Crystal record: CrMoCuAl5 (P4/mmm)

CrMoCuAl5 was modelled from WMoCuAl5 (P4/mmm; itself made from W2CuAl5 by substitution) by replacing W by Cr.

GPAW relaxed the cell in PBE, with GPAW's PBE PAW data sets, plane waves to 550 eV, Gaussian smearing of 0.1 eV. A copy was also relaxed with the machine-learned potential MACE-MPA-0.

Computing times, on virtual CPUs of a shared server
Method | k-points | One run
PBE (GPAW) | 10×10×5 | 1.8 min on 6 CPUs
MACE-MPA-0 | n/a | under 1 s on 1 CPU
One run is the wall time to compute the 8-atom cell from scratch, at fixed geometry with those k-points, plus any analysis of its bands, orbitals and charges, which differs between methods.

The density of states is a broadened average over interpolated bands, and can be 20% or more from the value at the Fermi level itself. Bulk CrMoCuAl5 was computed with parallel spins. At its relaxed geometry under PBE, one antiparallel start ends about 45 meV per magnetic atom lower, so the moment, gap and stability given are not the ground state's.

{"space_group": "P4/mmm (No. 123)", "abc_angstrom": [3.794, 3.794, 8.115], "angles": [90, 90, 90], "sites": [["Al", "4i", 0, 0.5, 0.2564], ["Al", "1c", 0.5, 0.5, 0], ["Cu", "1b", 0, 0, 0.5], ["Mo", "1d", 0.5, 0.5, 0.5], ["Cr", "1a", 0, 0, 0]]}

At 0 K, MACE-MPA-0 finds no imaginary vibration in a supercell of 32 atoms.

Property | Method and value
Formation energy (eV/atom) | PBE gives −0.163, MACE-MPA-0 gives −0.155
Spin moment per atom (μB) | PBE gives 0.22
Volume per atom (Å³) | PBE gives 14.60, MACE-MPA-0 gives 14.27
Bulk modulus (GPa) | MACE-MPA-0 gives 134
Density of states at E_F (states/eV per atom) | PBE gives 0.45

It has no band gap in PBE, and the states at the Fermi level are mainly Cr d and Mo d.